WIr5 (Amm2)

The starting structure is a calculated one from the Alexandria database (agm003197691).

How was it computed?
r2SCAN: meta-GGA DFT (VASP), gave the structure
PET-MAD-S 1.6: machine-learned potential, relaxed for itself

Computing times, on virtual CPUs of a shared Intel Xeon server
Method | k-points | One run
r2SCAN (VASP) | 13×8×13 | not given
r2SCAN (GPAW) | 13×8×13 | 12 min on 8 CPUs
OFR2 (VASP) | 13×8×13 | not given
PET-MAD-S 1.6 | n/a | under 1 s on 1 CPU
One run is the wall time to compute the 6-atom cell from scratch, at fixed geometry with those k-points, plus any analysis of its bands, orbitals and charges, which differs between methods.

The density of states is a broadened average over interpolated bands, and can be 20% or more from the value at the Fermi level itself. The k-mesh alone can make changes of about 3% in the density of states, so its trend here is hardly resolved.

Where are the atoms?
{"space_group": "Amm2 (No. 38)", "abc_angstrom": [4.398, 2.758, 14.349], "angles": [90, 90, 90], "sites": [["W", "2a", 0, 0, 0.9999], ["Ir", "2a", 0, 0, 0.6675], ["Ir", "2a", 0, 0, 0.3372], ["Ir", "2b", 0.5, 0, 0.8893], ["Ir", "2b", 0.5, 0, 0.557], ["Ir", "2b", 0.5, 0, 0.2235]]}

What does the calculation predict?
Property | r2SCAN | PET-MAD-S 1.6
Formation energy (eV/atom) | −0.157 | −0.136
Volume per atom (Å³) | 14.51 | 14.55
Bulk modulus (GPa) | n/a | 274
Density of states at E_F (states/eV per atom) | 0.77 | n/a

It has no band gap in r2SCAN, and the states at the Fermi level are mainly Ir d.

What is known of its stability?
At 0 K, PET-MAD-S 1.6 finds no imaginary vibration in a supercell of 48 atoms.